Relaxed structures: BaPdAg2In4

In BaPdAg2In4, one Pd atom in 4 was replaced by Fe or Cu. All runs used one cell of 32 atoms, in which the atoms and the lattice relaxed.

BaPdAg2In4 (R-3m), relaxed in r2SCAN+rVV10:
{"group": "R-3m", "cell": {"a": 4.659, "c": 30.818}, "sites": [["Ag", "6c", 0, 0, 0.233], ["Ba", "3a", 0, 0, 0], ["In", "6c", 0, 0, 0.1349], ["In", "6c", 0, 0, 0.4074], ["Pd", "3b", 0, 0, 0.5]]}

BaPdAg2In4 (R-3m), relaxed in HSE06:
{"group": "R-3m", "cell": {"a": 4.709, "c": 31.129}, "sites": [["Ag", "6c", 0, 0, 0.2328], ["Ba", "3a", 0, 0, 0], ["In", "6c", 0, 0, 0.1351], ["In", "6c", 0, 0, 0.408], ["Pd", "3b", 0, 0, 0.5]]}

Fe substituting for Pd in BaPdAg2In4 (R-3m), 1 in 4, spin-polarized, relaxed in r2SCAN:
{"group": "R-3m", "cell": {"a": 9.359, "c": 31.125}, "sites": [["Ag", "6c", 0, 0, 0.2275], ["Ag", "18h", 0.0015, 0.5008, 0.7654], ["Ba", "3a", 0, 0, 0], ["Ba", "9e", 0, 0.5, 0], ["Fe", "3b", 0, 0, 0.5], ["In", "6c", 0, 0, 0.1325], ["In", "6c", 0, 0, 0.4089], ["In", "18h", 0.0041, 0.502, 0.4078], ["In", "18h", 0.0052, 0.5026, 0.136], ["Pd", "9d", 0, 0.5, 0.5]]}

Fe substituting for Pd in BaPdAg2In4 (R-3m), 1 in 4, spin-polarized, relaxed in PBEsol:
{"group": "R-3m", "cell": {"a": 9.274, "c": 30.509}, "sites": [["Ag", "6c", 0, 0, 0.2274], ["Ag", "18h", 0.0011, 0.5006, 0.7649], ["Ba", "3a", 0, 0, 0], ["Ba", "9e", 0, 0.5, 0], ["Fe", "3b", 0, 0, 0.5], ["In", "6c", 0, 0, 0.132], ["In", "6c", 0, 0, 0.408], ["In", "18h", 0.005, 0.5025, 0.4065], ["In", "18h", 0.0072, 0.5036, 0.136], ["Pd", "9d", 0, 0.5, 0.5]]}

Fe substituting for Pd in BaPdAg2In4 (R-3m), 1 in 4, spin-polarized, relaxed in r2SCAN+rVV10:
{"group": "R-3m", "cell": {"a": 9.306, "c": 30.844}, "sites": [["Ag", "6c", 0, 0, 0.2278], ["Ag", "18h", 0.0014, 0.5007, 0.7655], ["Ba", "3a", 0, 0, 0], ["Ba", "9e", 0, 0.5, 0], ["Fe", "3b", 0, 0, 0.5], ["In", "6c", 0, 0, 0.1325], ["In", "6c", 0, 0, 0.4084], ["In", "18h", 0.0039, 0.502, 0.4073], ["In", "18h", 0.0052, 0.5026, 0.1358], ["Pd", "9d", 0, 0.5, 0.5]]}

Cu substituting for Pd in BaPdAg2In4 (R-3m), 1 in 4, relaxed in r2SCAN:
{"group": "R-3m", "cell": {"a": 9.362, "c": 31.096}, "sites": [["Ag", "6c", 0, 0, 0.2666], ["Ag", "18h", 0.0009, 0.5005, 0.2677], ["Ba", "3b", 0, 0, 0.5], ["Ba", "9d", 0, 0.5, 0.5], ["Cu", "3a", 0, 0, 0], ["In", "6c", 0, 0, 0.0913], ["In", "6c", 0, 0, 0.3649], ["In", "18h", 0.0001, 0.5001, 0.3655], ["In", "18h", 0.0005, 0.5003, 0.0926], ["Pd", "9e", 0, 0.5, 0]]}

Cu substituting for Pd in BaPdAg2In4 (R-3m), 1 in 4, relaxed in PBEsol:
{"group": "R-3m", "cell": {"a": 9.289, "c": 30.454}, "sites": [["Ag", "6c", 0, 0, 0.2664], ["Ag", "18h", 0.0007, 0.5003, 0.2669], ["Ba", "3b", 0, 0, 0.5], ["Ba", "9d", 0, 0.5, 0.5], ["Cu", "3a", 0, 0, 0], ["In", "6c", 0, 0, 0.0928], ["In", "6c", 0, 0, 0.3654], ["In", "18h", 0.0003, 0.5001, 0.0938], ["In", "18h", 0.0003, 0.5002, 0.6342], ["Pd", "9e", 0, 0.5, 0]]}

Cu substituting for Pd in BaPdAg2In4 (R-3m), 1 in 4, relaxed in r2SCAN+rVV10:
{"group": "R-3m", "cell": {"a": 9.31, "c": 30.813}, "sites": [["Ag", "6c", 0, 0, 0.2329], ["Ag", "18h", 0.0009, 0.5004, 0.7675], ["Ba", "3a", 0, 0, 0], ["Ba", "9e", 0, 0.5, 0], ["Cu", "3b", 0, 0, 0.5], ["In", "6c", 0, 0, 0.1348], ["In", "6c", 0, 0, 0.4082], ["In", "18h", 0.0002, 0.5001, 0.593], ["In", "18h", 0.0004, 0.5002, 0.1344], ["Pd", "9d", 0, 0.5, 0.5]]}

Cu substituting for Pd in BaPdAg2In4 (R-3m), 1 in 4, relaxed in HSE06:
{"group": "R-3m", "cell": {"a": 9.405, "c": 31.225}, "sites": [["Ag", "6c", 0, 0, 0.2641], ["Ag", "18h", 0, 0.5, 0.7303], ["Ba", "3b", 0, 0, 0.5], ["Ba", "9d", 0, 0.5, 0.5], ["Cu", "3a", 0, 0, 0], ["In", "6c", 0, 0, 0.0916], ["In", "6c", 0, 0, 0.3639], ["In", "18h", 0.0033, 0.5017, 0.0925], ["In", "18h", 0.0039, 0.502, 0.3664], ["Pd", "9e", 0, 0.5, 0]]}
